Relaxed structures: Ge5Se7

In Ge5Se7, every Se atom was replaced by S or Te. Each began in the structure of Ge5Se7, and the atoms and the lattice relaxed within its symmetry.

Ge5S7 (C2/m), relaxed in PBEsol (GPAW):
{"group": "C2/m", "cell": {"a": 11.805, "b": 3.571, "c": 11.223, "beta": 103.77}, "sites": [["Ge", "2a", 0, 0, 0], ["Ge", "4i", 0.1261, 0, 0.4416], ["Ge", "4i", 0.1634, 0.5, 0.8225], ["S", "2d", 0, 0.5, 0.5], ["S", "4i", 0.0147, 0, 0.7901], ["S", "4i", 0.1459, 0.5, 0.0383], ["S", "4i", 0.2295, 0.5, 0.365]]}

Ge5Te7 (C2/m), unstable to distortion according to a learned potential, relaxed in PBEsol (GPAW):
{"group": "C2/m", "cell": {"a": 13.368, "b": 4.003, "c": 11.939, "beta": 96.05}, "sites": [["Ge", "2a", 0, 0, 0], ["Ge", "4i", 0.0536, 0.5, 0.2648], ["Ge", "4i", 0.1512, 0, 0.5622], ["Te", "2d", 0, 0.5, 0.5], ["Te", "4i", 0.0855, 0, 0.793], ["Te", "4i", 0.146, 0.5, 0.0681], ["Te", "4i", 0.2139, 0, 0.3445]]}

Ge5Te7 (C2/m), held on the lattice of Ge5Se7, relaxed in r2SCAN (VASP):
{"group": "C2/m", "cell": {"a": 12.876, "b": 3.722, "c": 12.427, "beta": 101.43}, "sites": [["Ge", "2a", 0, 0, 0], ["Ge", "4i", 0.1343, 0, 0.4429], ["Ge", "4i", 0.1618, 0.5, 0.8195], ["Te", "2d", 0, 0.5, 0.5], ["Te", "4i", 0.0089, 0, 0.7775], ["Te", "4i", 0.1583, 0.5, 0.0439], ["Te", "4i", 0.242, 0.5, 0.3505]]}

Ge5Te7 (C2/m), held on the lattice of Ge5Se7, relaxed in PBEsol (GPAW):
{"group": "C2/m", "cell": {"a": 12.381, "b": 3.74, "c": 11.7, "beta": 103.24}, "sites": [["Ge", "2a", 0, 0, 0], ["Ge", "4i", 0.1369, 0, 0.4459], ["Ge", "4i", 0.1708, 0.5, 0.8159], ["Te", "2d", 0, 0.5, 0.5], ["Te", "4i", 0.0106, 0, 0.7731], ["Te", "4i", 0.1618, 0.5, 0.052], ["Te", "4i", 0.2353, 0.5, 0.3373]]}
